Relaxed structures: GaBPSb

Superlattices of GaBPSb and InBPSb were built with (0001) interfaces. Each has n planes of Ga and then n of In, and n was varied. Indices refer to the conventional cell of the ordered crystal (P3m1). Each stands free: its atoms and lattice relaxed, so the two kinds of layer share one in-plane lattice. The two pure crystals are given unstrained, in the same structure.

InGaB2P2Sb2 (P3m1), 2 + 2 superlattice, relaxed in LDA (VASP):
{"group": "P3m1", "cell": {"a": 3.782, "c": 25.568}, "sites": [["B", "1b", "1/3", "2/3", 0.256], ["B", "1b", "1/3", "2/3", 0.5139], ["B", "1b", "1/3", "2/3", 0.7563], ["B", "1b", "1/3", "2/3", 0.9985], ["Ga", "1a", 0, 0, 0.6243], ["Ga", "1a", 0, 0, 0.8667], ["In", "1a", 0, 0, 0.1183], ["In", "1a", 0, 0, 0.3758], ["P", "1b", "1/3", "2/3", 0.0751], ["P", "1b", "1/3", "2/3", 0.3327], ["P", "1b", "1/3", "2/3", 0.5912], ["P", "1b", "1/3", "2/3", 0.8336], ["Sb", "1a", 0, 0, 0.2265], ["Sb", "1a", 0, 0, 0.484], ["Sb", "1a", 0, 0, 0.7264], ["Sb", "1a", 0, 0, 0.9689]]}

InGaB2P2Sb2 (P3m1), 3 + 3 superlattice, relaxed in LDA (VASP):
{"group": "P3m1", "cell": {"a": 3.782, "c": 38.356}, "sites": [["B", "1b", "1/3", "2/3", 0.1682], ["B", "1b", "1/3", "2/3", 0.3399], ["B", "1b", "1/3", "2/3", 0.5118], ["B", "1b", "1/3", "2/3", 0.6733], ["B", "1b", "1/3", "2/3", 0.835], ["B", "1b", "1/3", "2/3", 0.9965], ["Ga", "1a", 0, 0, 0.5852], ["Ga", "1a", 0, 0, 0.7469], ["Ga", "1a", 0, 0, 0.9085], ["In", "1a", 0, 0, 0.0764], ["In", "1a", 0, 0, 0.2482], ["In", "1a", 0, 0, 0.4198], ["P", "1b", "1/3", "2/3", 0.0475], ["P", "1b", "1/3", "2/3", 0.2193], ["P", "1b", "1/3", "2/3", 0.391], ["P", "1b", "1/3", "2/3", 0.5633], ["P", "1b", "1/3", "2/3", 0.7249], ["P", "1b", "1/3", "2/3", 0.8865], ["Sb", "1a", 0, 0, 0.1485], ["Sb", "1a", 0, 0, 0.3203], ["Sb", "1a", 0, 0, 0.4919], ["Sb", "1a", 0, 0, 0.6534], ["Sb", "1a", 0, 0, 0.815], ["Sb", "1a", 0, 0, 0.9767]]}

InBPSb (P3m1), relaxed in LDA (VASP):
{"group": "P3m1", "cell": {"a": 3.851, "c": 6.549}, "sites": [["B", "1a", 0, 0, 0.0247], ["In", "1b", "1/3", "2/3", 0.4879], ["P", "1a", 0, 0, 0.3245], ["Sb", "1b", "1/3", "2/3", 0.9109]]}
